Tetragonal Ba6VSiO10 from first principles

Ba6VSiO10 was built from Ba3SiO5 (I4/mcm) by replacing 50% of the Si by Ge in an ordered pattern, then replacing Ge by V.

How was it computed?
Structure relaxed by PBEsol in the program VASP. Also run on that structure: r2SCAN (VASP). Relaxed separately: the machine-learned potential MACE-MPA-0.

Computing times, on virtual CPUs of a shared server
Method | k-points | One run
PBEsol (VASP) | 5×5×5 | 3.3 min on 12 CPUs
r2SCAN (VASP) | 5×5×5 | 11 min on 8 CPUs
MACE-MPA-0 | n/a | under 1 s on 1 CPU
One run is the wall time to compute the 18-atom cell from scratch, at fixed geometry with those k-points, plus any analysis of its bands, orbitals and charges, which differs between methods.

The density of states is a broadened average over interpolated bands, and can be 20% or more from the value at the Fermi level itself. The spins were started parallel, and another order may lie lower.

Where are the atoms?
data_Ba6VSiO10
_symmetry_space_group_name_H-M 'I-42m'
_symmetry_Int_Tables_number 121
_cell_length_a 7.262
_cell_length_b 7.262
_cell_length_c 11.537
_cell_angle_alpha 90
_cell_angle_beta 90
_cell_angle_gamma 90
loop_
_atom_site_label
_atom_site_fract_x
_atom_site_fract_y
_atom_site_fract_z
O1 0.1287 0.1287 0.0867
O2 0.1365 0.1365 0.4056
O3 0 0.5 0.25
V1 0 0 0.5
Si1 0 0 0
Ba1 0.3206 0.3206 0.25
Ba2 0 0.5 0

What is known of its stability?
At 0 K, MACE-MPA-0 finds it unstable, with imaginary vibration at the zone centre (down to 60i cm⁻¹).

What does the calculation predict?
Band gap (eV): PBEsol gives 0.00, r2SCAN gives 0.47
Formation energy (eV/atom): PBEsol gives −2.833
Spin moment per atom (μB): PBEsol gives 0.06, r2SCAN gives 0.06
Volume per atom (Å³): PBEsol gives 16.90, MACE-MPA-0 gives 18.09
Density of states within 0.4 eV of E_F (states/eV per atom): PBEsol gives 0.17

It has no band gap in PBEsol, and the states at the Fermi level are mainly V d. Local-orbital PBE in the program CP2K has no result, as it didn't converge within the allowed steps.